Relaxed structures: Nb7Co6

Biaxial strain was applied to Nb7Co6 in the (0001) plane. Positive strain is tensile. The atoms and the rest of the lattice relaxed, so that the only stress is the imposed one.

Nb7Co6 (R-3m), relaxed in PBE (Quantum ESPRESSO):
{"group": "R-3m", "cell": {"a": 4.973, "c": 26.072}, "sites": [["Co", "18h", 0.0081, 0.5041, 0.4117], ["Nb", "3a", 0, 0, 0], ["Nb", "6c", 0, 0, 0.166], ["Nb", "6c", 0, 0, 0.3467], ["Nb", "6c", 0, 0, 0.4502]]}

Nb7Co6 (R-3m), -1.5% biaxial strain in the (0001) plane, relaxed in PBE (Quantum ESPRESSO):
{"group": "R-3m", "cell": {"a": 4.898, "c": 26.405}, "sites": [["Co", "18h", 0.0076, 0.5038, 0.4117], ["Nb", "3a", 0, 0, 0], ["Nb", "6c", 0, 0, 0.1659], ["Nb", "6c", 0, 0, 0.3474], ["Nb", "6c", 0, 0, 0.4503]]}

Nb7Co6 (R-3m), -0.75% biaxial strain in the (0001) plane, relaxed in PBE (Quantum ESPRESSO):
{"group": "R-3m", "cell": {"a": 4.935, "c": 26.235}, "sites": [["Co", "18h", 0.0078, 0.5039, 0.4117], ["Nb", "3a", 0, 0, 0], ["Nb", "6c", 0, 0, 0.166], ["Nb", "6c", 0, 0, 0.347], ["Nb", "6c", 0, 0, 0.4503]]}

Nb7Co6 (R-3m), +0.75% biaxial strain in the (0001) plane, relaxed in PBE (Quantum ESPRESSO):
{"group": "R-3m", "cell": {"a": 5.01, "c": 25.922}, "sites": [["Co", "18h", 0.0085, 0.5042, 0.4117], ["Nb", "3a", 0, 0, 0], ["Nb", "6c", 0, 0, 0.166], ["Nb", "6c", 0, 0, 0.3464], ["Nb", "6c", 0, 0, 0.4502]]}

Nb7Co6 (R-3m), +1.5% biaxial strain in the (0001) plane, relaxed in PBE (Quantum ESPRESSO):
{"group": "R-3m", "cell": {"a": 5.047, "c": 25.776}, "sites": [["Co", "18h", 0.0088, 0.5044, 0.4118], ["Nb", "3a", 0, 0, 0], ["Nb", "6c", 0, 0, 0.166], ["Nb", "6c", 0, 0, 0.3461], ["Nb", "6c", 0, 0, 0.4501]]}

Nb7Co6 (R-3m), +1.5% biaxial strain in the (0001) plane, other dimensions held, relaxed in PBE (Quantum ESPRESSO):
{"group": "R-3m", "cell": {"a": 5.047, "c": 26.071}, "sites": [["Co", "18h", 0.0085, 0.5043, 0.4118], ["Nb", "3a", 0, 0, 0], ["Nb", "6c", 0, 0, 0.166], ["Nb", "6c", 0, 0, 0.3462], ["Nb", "6c", 0, 0, 0.45]]}
